Relaxed structures: NiCuIn3

In NiCuIn3, one In atom in 18 (next to 3 Cu, 6 In and 2 Ni) was replaced by Zn, Ge or Pb. All runs used one cell of 30 atoms, in which the atoms and the lattice relaxed.

NiCuIn3 (P3m1), relaxed in r2SCAN:
{"group": "P3m1", "cell": {"a": 4.463, "c": 5.291}, "sites": [["Cu", "1b", "1/3", "2/3", 0.1465], ["In", "1a", 0, 0, 0.9786], ["In", "1b", "1/3", "2/3", 0.648], ["In", "1c", "2/3", "1/3", 0.3616], ["Ni", "1c", "2/3", "1/3", 0.8653]]}

NiCuIn3 (P3m1), relaxed in HSE06:
{"group": "P3m1", "cell": {"a": 4.474, "c": 5.306}, "sites": [["Cu", "1b", "1/3", "2/3", 0.8533], ["In", "1a", 0, 0, 0.0246], ["In", "1b", "1/3", "2/3", 0.3513], ["In", "1c", "2/3", "1/3", 0.6372], ["Ni", "1c", "2/3", "1/3", 0.1335]]}

Zn substituting for In (next to 3 Cu, 6 In and 2 Ni) in NiCuIn3 (P3m1), 1 in 18, relaxed in r2SCAN:
{"group": "P31m", "cell": {"a": 7.682, "c": 10.563}, "sites": [["Cu", "3c", 0, 0.3278, 0.9268], ["Cu", "3c", 0, 0.3324, 0.4284], ["In", "1a", 0, 0, 0.3189], ["In", "2b", "1/3", "2/3", 0.3193], ["In", "2b", "1/3", "2/3", 0.8173], ["In", "3c", 0, 0.3165, 0.68], ["In", "3c", 0, 0.3332, 0.1752], ["In", "3c", 0, 0.6635, 0.5128], ["In", "3c", 0, 0.6673, 0.0047], ["Ni", "1a", 0, 0, 0.0624], ["Ni", "1a", 0, 0, 0.5688], ["Ni", "2b", "1/3", "2/3", 0.0666], ["Ni", "2b", "1/3", "2/3", 0.5676], ["Zn", "1a", 0, 0, 0.8247]]}

Zn substituting for In (next to 3 Cu, 6 In and 2 Ni) in NiCuIn3 (P3m1), 1 in 18, relaxed in PBEsol:
{"group": "P31m", "cell": {"a": 7.636, "c": 10.515}, "sites": [["Cu", "3c", 0, 0.328, 0.9273], ["Cu", "3c", 0, 0.3324, 0.4289], ["In", "1a", 0, 0, 0.3186], ["In", "2b", "1/3", "2/3", 0.3191], ["In", "2b", "1/3", "2/3", 0.817], ["In", "3c", 0, 0.3164, 0.6804], ["In", "3c", 0, 0.3331, 0.1756], ["In", "3c", 0, 0.6636, 0.5123], ["In", "3c", 0, 0.6672, 0.0043], ["Ni", "1a", 0, 0, 0.0622], ["Ni", "1a", 0, 0, 0.5685], ["Ni", "2b", "1/3", "2/3", 0.0664], ["Ni", "2b", "1/3", "2/3", 0.5674], ["Zn", "1a", 0, 0, 0.8244]]}

Zn substituting for In (next to 3 Cu, 6 In and 2 Ni) in NiCuIn3 (P3m1), 1 in 18, relaxed in HSE06:
{"group": "P31m", "cell": {"a": 7.705, "c": 10.603}, "sites": [["Cu", "3c", 0, 0.6676, 0.5719], ["Cu", "3c", 0, 0.6715, 0.0733], ["In", "1a", 0, 0, 0.6818], ["In", "2b", "1/3", "2/3", 0.1832], ["In", "2b", "1/3", "2/3", 0.6812], ["In", "3c", 0, 0.3325, 0.9932], ["In", "3c", 0, 0.3365, 0.4857], ["In", "3c", 0, 0.6666, 0.8252], ["In", "3c", 0, 0.6825, 0.3209], ["Ni", "1a", 0, 0, 0.4326], ["Ni", "1a", 0, 0, 0.9365], ["Ni", "2b", "1/3", "2/3", 0.433], ["Ni", "2b", "1/3", "2/3", 0.9339], ["Zn", "1a", 0, 0, 0.1758]]}

Ge substituting for In (next to 3 Cu, 6 In and 2 Ni) in NiCuIn3 (P3m1), 1 in 18, relaxed in r2SCAN:
{"group": "P31m", "cell": {"a": 7.734, "c": 10.495}, "sites": [["Cu", "3c", 0, 0.6675, 0.5727], ["Cu", "3c", 0, 0.6803, 0.0747], ["Ge", "1a", 0, 0, 0.1816], ["In", "1a", 0, 0, 0.6785], ["In", "2b", "1/3", "2/3", 0.1804], ["In", "2b", "1/3", "2/3", 0.6809], ["In", "3c", 0, 0.3328, 0.4884], ["In", "3c", 0, 0.3398, 0.9905], ["In", "3c", 0, 0.6688, 0.3223], ["In", "3c", 0, 0.6707, 0.8246], ["Ni", "1a", 0, 0, 0.4172], ["Ni", "1a", 0, 0, 0.9524], ["Ni", "2b", "1/3", "2/3", 0.4331], ["Ni", "2b", "1/3", "2/3", 0.9309]]}

Ge substituting for In (next to 3 Cu, 6 In and 2 Ni) in NiCuIn3 (P3m1), 1 in 18, relaxed in PBEsol:
{"group": "P31m", "cell": {"a": 7.69, "c": 10.451}, "sites": [["Cu", "3c", 0, 0.3206, 0.926], ["Cu", "3c", 0, 0.3327, 0.4278], ["Ge", "1a", 0, 0, 0.8188], ["In", "1a", 0, 0, 0.3209], ["In", "2b", "1/3", "2/3", 0.3188], ["In", "2b", "1/3", "2/3", 0.8193], ["In", "3c", 0, 0.3297, 0.1758], ["In", "3c", 0, 0.3309, 0.6781], ["In", "3c", 0, 0.6605, 0.0086], ["In", "3c", 0, 0.6672, 0.5114], ["Ni", "1a", 0, 0, 0.0495], ["Ni", "1a", 0, 0, 0.5811], ["Ni", "2b", "1/3", "2/3", 0.0687], ["Ni", "2b", "1/3", "2/3", 0.5666]]}

Ge substituting for In (next to 3 Cu, 6 In and 2 Ni) in NiCuIn3 (P3m1), 1 in 18, relaxed in HSE06:
{"group": "P31m", "cell": {"a": 7.758, "c": 10.515}, "sites": [["Cu", "3c", 0, 0.3204, 0.9255], ["Cu", "3c", 0, 0.3321, 0.4272], ["Ge", "1a", 0, 0, 0.8173], ["In", "1a", 0, 0, 0.3206], ["In", "2b", "1/3", "2/3", 0.3187], ["In", "2b", "1/3", "2/3", 0.819], ["In", "3c", 0, 0.3297, 0.1751], ["In", "3c", 0, 0.3307, 0.6775], ["In", "3c", 0, 0.6606, 0.0109], ["In", "3c", 0, 0.6667, 0.5132], ["Ni", "1a", 0, 0, 0.0449], ["Ni", "1a", 0, 0, 0.583], ["Ni", "2b", "1/3", "2/3", 0.0685], ["Ni", "2b", "1/3", "2/3", 0.5666]]}

Pb substituting for In (next to 3 Cu, 6 In and 2 Ni) in NiCuIn3 (P3m1), 1 in 18, relaxed in r2SCAN:
{"group": "P31m", "cell": {"a": 7.77, "c": 10.602}, "sites": [["Cu", "3c", 0, 0.3324, 0.5734], ["Cu", "3c", 0, 0.34, 0.0725], ["In", "1a", 0, 0, 0.6827], ["In", "2b", "1/3", "2/3", 0.1792], ["In", "2b", "1/3", "2/3", 0.6806], ["In", "3c", 0, 0.3341, 0.8236], ["In", "3c", 0, 0.3446, 0.3254], ["In", "3c", 0, 0.6671, 0.9853], ["In", "3c", 0, 0.6684, 0.4908], ["Ni", "1a", 0, 0, 0.4389], ["Ni", "1a", 0, 0, 0.9308], ["Ni", "2b", "1/3", "2/3", 0.4337], ["Ni", "2b", "1/3", "2/3", 0.9316], ["Pb", "1a", 0, 0, 0.1844]]}

Pb substituting for In (next to 3 Cu, 6 In and 2 Ni) in NiCuIn3 (P3m1), 1 in 18, relaxed in PBEsol:
{"group": "P31m", "cell": {"a": 7.724, "c": 10.56}, "sites": [["Cu", "3c", 0, 0.3322, 0.4271], ["Cu", "3c", 0, 0.3398, 0.9281], ["In", "1a", 0, 0, 0.317], ["In", "2b", "1/3", "2/3", 0.3192], ["In", "2b", "1/3", "2/3", 0.8206], ["In", "3c", 0, 0.3343, 0.1768], ["In", "3c", 0, 0.3446, 0.6749], ["In", "3c", 0, 0.6674, 0.0141], ["In", "3c", 0, 0.6683, 0.509], ["Ni", "1a", 0, 0, 0.0693], ["Ni", "1a", 0, 0, 0.5605], ["Ni", "2b", "1/3", "2/3", 0.0682], ["Ni", "2b", "1/3", "2/3", 0.5661], ["Pb", "1a", 0, 0, 0.8154]]}

Pb substituting for In (next to 3 Cu, 6 In and 2 Ni) in NiCuIn3 (P3m1), 1 in 18, relaxed in HSE06:
{"group": "P31m", "cell": {"a": 7.794, "c": 10.623}, "sites": [["Cu", "3c", 0, 0.6614, 0.9272], ["Cu", "3c", 0, 0.6678, 0.4266], ["In", "1a", 0, 0, 0.317], ["In", "2b", "1/3", "2/3", 0.3187], ["In", "2b", "1/3", "2/3", 0.8201], ["In", "3c", 0, 0.3316, 0.5106], ["In", "3c", 0, 0.3334, 0.0164], ["In", "3c", 0, 0.6558, 0.6744], ["In", "3c", 0, 0.6661, 0.176], ["Ni", "1a", 0, 0, 0.0679], ["Ni", "1a", 0, 0, 0.5613], ["Ni", "2b", "1/3", "2/3", 0.0679], ["Ni", "2b", "1/3", "2/3", 0.5658], ["Pb", "1a", 0, 0, 0.815]]}
